Relaxed structures: HfSTe

A second layer was laid on a sheet of HfSTe, in different stackings. The atoms and the in-plane lattice relaxed, and the threefold axis kept the layers from sliding.

A sheet of HfSTe, two layers, turned 180°, Te over S, relaxed in PBE+D3(BJ) (GPAW):
6
Lattice="3.7494 0 0 -1.8747 3.2471 0 0 0 23.1017" pbc="T T F"
Te 1.875 1.082 6.507
Hf 0 2.165 8.421
S 0 0 9.738
Te 0 0 13.367
Hf 0 2.165 15.279
S 1.875 1.082 16.599
